Relaxed structures: Ca2GeO4

In Ca2GeO4, one Ge atom in 6 was replaced by Al, Ga or Sb. All runs used one cell of 42 atoms, in which the atoms and the lattice relaxed.

Ca2GeO4 (Fddd), relaxed in r2SCAN+D3(BJ)-ATM:
{"group": "Fddd", "origin": 2, "cell": {"a": 6.288, "b": 10.07, "c": 12.213}, "sites": [["Ca", "16f", 0.125, 0.3126, 0.125], ["Ge", "8b", 0.125, 0.125, 0.625], ["O", "32h", 0.0372, 0.2626, 0.9471]]}

Ca2GeO4 (Fddd), relaxed in HISS:
{"group": "Fddd", "origin": 2, "cell": {"a": 6.286, "b": 10.093, "c": 12.217}, "sites": [["Ca", "16f", 0.125, 0.3128, 0.125], ["Ge", "8b", 0.125, 0.125, 0.625], ["O", "32h", 0.0359, 0.2642, 0.9468]]}

Al substituting for Ge in Ca2GeO4 (Fddd), 1 in 6, spin-polarized, relaxed in r2SCAN:
{"group": "F222", "cell": {"a": 10.124, "b": 12.223, "c": 18.9}, "sites": [["Al", "4c", 0.25, 0.25, 0.25], ["Ca", "8e", 0.1879, 0, 0], ["Ca", "8j", 0.0631, 0.25, 0.75], ["Ca", "16k", 0.0617, 0.2499, 0.0839], ["Ca", "16k", 0.187, 0.0015, 0.333], ["Ge", "4b", 0, 0, 0.5], ["Ge", "8g", 0, 0, 0.1665], ["Ge", "8h", 0.25, 0.25, 0.5832], ["O", "16k", 0.1117, 0.0718, 0.7792], ["O", "16k", 0.1122, 0.072, 0.4461], ["O", "16k", 0.1124, 0.0713, 0.1123], ["O", "16k", 0.1371, 0.1806, 0.3045], ["O", "16k", 0.1376, 0.1783, 0.9707], ["O", "16k", 0.1391, 0.1773, 0.6375]]}

Al substituting for Ge in Ca2GeO4 (Fddd), 1 in 6, spin-polarized, relaxed in PBEsol:
{"group": "F222", "cell": {"a": 10.103, "b": 12.158, "c": 18.844}, "sites": [["Al", "4c", 0.25, 0.25, 0.25], ["Ca", "8e", 0.1878, 0, 0], ["Ca", "8j", 0.0615, 0.25, 0.75], ["Ca", "16k", 0.0617, 0.2499, 0.4158], ["Ca", "16k", 0.1872, 0.002, 0.3328], ["Ge", "4b", 0, 0, 0.5], ["Ge", "8g", 0, 0, 0.1665], ["Ge", "8h", 0.25, 0.25, 0.5832], ["O", "16k", 0.1131, 0.0721, 0.779], ["O", "16k", 0.1137, 0.0722, 0.4458], ["O", "16k", 0.1137, 0.0715, 0.1119], ["O", "16k", 0.1357, 0.1801, 0.3048], ["O", "16k", 0.1361, 0.1781, 0.971], ["O", "16k", 0.1377, 0.1768, 0.6377]]}

Al substituting for Ge in Ca2GeO4 (Fddd), 1 in 6, spin-polarized, relaxed in HISS:
{"group": "F222", "cell": {"a": 10.116, "b": 12.199, "c": 18.851}, "sites": [["Al", "4c", 0.25, 0.25, 0.25], ["Ca", "8e", 0.1882, 0, 0], ["Ca", "8j", 0.0646, 0.25, 0.75], ["Ca", "16k", 0.0615, 0.2496, 0.0836], ["Ca", "16k", 0.1874, 0.0012, 0.3332], ["Ge", "4b", 0, 0, 0.5], ["Ge", "8g", 0, 0, 0.1665], ["Ge", "8h", 0.25, 0.25, 0.5833], ["O", "16k", 0.1104, 0.0715, 0.7795], ["O", "16k", 0.1107, 0.072, 0.4464], ["O", "16k", 0.1111, 0.0711, 0.1127], ["O", "16k", 0.1384, 0.1812, 0.3044], ["O", "16k", 0.139, 0.1783, 0.9702], ["O", "16k", 0.1403, 0.1776, 0.6371]]}

Ga substituting for Ge in Ca2GeO4 (Fddd), 1 in 6, spin-polarized, relaxed in r2SCAN:
{"group": "F222", "cell": {"a": 10.177, "b": 12.212, "c": 18.911}, "sites": [["Ca", "8e", 0.1877, 0, 0], ["Ca", "8j", 0.0647, 0.25, 0.75], ["Ca", "16k", 0.0601, 0.2495, 0.0836], ["Ca", "16k", 0.1873, 0.0012, 0.3328], ["Ga", "4c", 0.25, 0.25, 0.25], ["Ge", "4b", 0, 0, 0.5], ["Ge", "8g", 0, 0, 0.1668], ["Ge", "8h", 0.25, 0.25, 0.5825], ["O", "16k", 0.1118, 0.0715, 0.1125], ["O", "16k", 0.1121, 0.0718, 0.4462], ["O", "16k", 0.1128, 0.0712, 0.7794], ["O", "16k", 0.1288, 0.1794, 0.3057], ["O", "16k", 0.1377, 0.1784, 0.9712], ["O", "16k", 0.1403, 0.1765, 0.6365]]}

Ga substituting for Ge in Ca2GeO4 (Fddd), 1 in 6, spin-polarized, relaxed in PBEsol:
{"group": "F222", "cell": {"a": 10.151, "b": 12.149, "c": 18.864}, "sites": [["Ca", "8e", 0.1876, 0, 0], ["Ca", "8j", 0.0629, 0.25, 0.75], ["Ca", "16k", 0.0603, 0.2498, 0.0839], ["Ca", "16k", 0.1875, 0.0016, 0.3327], ["Ga", "4c", 0.25, 0.25, 0.25], ["Ge", "4b", 0, 0, 0.5], ["Ge", "8g", 0, 0, 0.1668], ["Ge", "8h", 0.25, 0.25, 0.5826], ["O", "16k", 0.1131, 0.0717, 0.112], ["O", "16k", 0.1137, 0.072, 0.446], ["O", "16k", 0.114, 0.0716, 0.7793], ["O", "16k", 0.1282, 0.1786, 0.3063], ["O", "16k", 0.1363, 0.1781, 0.9714], ["O", "16k", 0.1387, 0.1761, 0.6368]]}

Ga substituting for Ge in Ca2GeO4 (Fddd), 1 in 6, spin-polarized, relaxed in HISS:
{"group": "F222", "cell": {"a": 10.15, "b": 12.176, "c": 18.905}, "sites": [["Ca", "8e", 0.1889, 0, 0], ["Ca", "8j", 0.0653, 0.25, 0.75], ["Ca", "16k", 0.06, 0.2492, 0.0828], ["Ca", "16k", 0.1877, 0.0012, 0.3334], ["Ga", "4c", 0.25, 0.25, 0.25], ["Ge", "4b", 0, 0, 0.5], ["Ge", "8g", 0, 0, 0.1669], ["Ge", "8h", 0.25, 0.25, 0.5827], ["O", "16k", 0.1105, 0.072, 0.4464], ["O", "16k", 0.1109, 0.0714, 0.1132], ["O", "16k", 0.1115, 0.0704, 0.7793], ["O", "16k", 0.1297, 0.1823, 0.3059], ["O", "16k", 0.139, 0.1782, 0.9706], ["O", "16k", 0.1415, 0.1765, 0.6362]]}

Sb substituting for Ge in Ca2GeO4 (Fddd), 1 in 6, spin-polarized, relaxed in r2SCAN:
{"group": "F222", "cell": {"a": 10.227, "b": 12.232, "c": 19.119}, "sites": [["Ca", "8e", 0.1897, 0, 0], ["Ca", "8j", 0.0706, 0.25, 0.75], ["Ca", "16k", 0.0572, 0.25, 0.0821], ["Ca", "16k", 0.1873, 0.0016, 0.6654], ["Ge", "4b", 0, 0, 0.5], ["Ge", "8g", 0, 0, 0.1673], ["Ge", "8h", 0.25, 0.25, 0.5815], ["O", "16k", 0.1112, 0.0724, 0.1136], ["O", "16k", 0.1118, 0.0722, 0.447], ["O", "16k", 0.1133, 0.0707, 0.7795], ["O", "16k", 0.1187, 0.1751, 0.3087], ["O", "16k", 0.1384, 0.1781, 0.9716], ["O", "16k", 0.1414, 0.1777, 0.6358], ["Sb", "4c", 0.25, 0.25, 0.25]]}

Sb substituting for Ge in Ca2GeO4 (Fddd), 1 in 6, spin-polarized, relaxed in PBEsol:
{"group": "F222", "cell": {"a": 10.2, "b": 12.172, "c": 19.068}, "sites": [["Ca", "8e", 0.19, 0, 0], ["Ca", "8j", 0.0701, 0.25, 0.75], ["Ca", "16k", 0.057, 0.25, 0.0822], ["Ca", "16k", 0.1876, 0.0018, 0.6655], ["Ge", "4b", 0, 0, 0.5], ["Ge", "8g", 0, 0, 0.1674], ["Ge", "8h", 0.25, 0.25, 0.5815], ["O", "16k", 0.1126, 0.0729, 0.1134], ["O", "16k", 0.1132, 0.0725, 0.4467], ["O", "16k", 0.1147, 0.071, 0.7792], ["O", "16k", 0.1177, 0.1743, 0.3087], ["O", "16k", 0.137, 0.1777, 0.9719], ["O", "16k", 0.1399, 0.1776, 0.6361], ["Sb", "4c", 0.25, 0.25, 0.25]]}

Sb substituting for Ge in Ca2GeO4 (Fddd), 1 in 6, spin-polarized, relaxed in r2SCAN+D3(BJ)-ATM:
{"group": "F222", "cell": {"a": 10.191, "b": 12.202, "c": 19.058}, "sites": [["Ca", "8e", 0.1894, 0, 0], ["Ca", "8j", 0.071, 0.25, 0.75], ["Ca", "16k", 0.0575, 0.2499, 0.082], ["Ca", "16k", 0.187, 0.0015, 0.6655], ["Ge", "4b", 0, 0, 0.5], ["Ge", "8g", 0, 0, 0.1673], ["Ge", "8h", 0.25, 0.25, 0.5815], ["O", "16k", 0.1115, 0.0725, 0.1135], ["O", "16k", 0.1121, 0.0723, 0.447], ["O", "16k", 0.1137, 0.0707, 0.7794], ["O", "16k", 0.1183, 0.1749, 0.3087], ["O", "16k", 0.1381, 0.178, 0.9717], ["O", "16k", 0.1411, 0.1776, 0.6359], ["Sb", "4c", 0.25, 0.25, 0.25]]}

Sb substituting for Ge in Ca2GeO4 (Fddd), 1 in 6, spin-polarized, relaxed in HISS:
{"group": "F222", "cell": {"a": 10.212, "b": 12.213, "c": 19.05}, "sites": [["Ca", "8e", 0.1895, 0, 0], ["Ca", "8j", 0.0702, 0.25, 0.75], ["Ca", "16k", 0.0574, 0.25, 0.0821], ["Ca", "16k", 0.1871, 0.0017, 0.6654], ["Ge", "4b", 0, 0, 0.5], ["Ge", "8g", 0, 0, 0.1673], ["Ge", "8h", 0.25, 0.25, 0.5815], ["O", "16k", 0.1099, 0.0724, 0.1141], ["O", "16k", 0.1105, 0.072, 0.4474], ["O", "16k", 0.1119, 0.0707, 0.7799], ["O", "16k", 0.1209, 0.1755, 0.3083], ["O", "16k", 0.1396, 0.1782, 0.9712], ["O", "16k", 0.1426, 0.1778, 0.6354], ["Sb", "4c", 0.25, 0.25, 0.25]]}
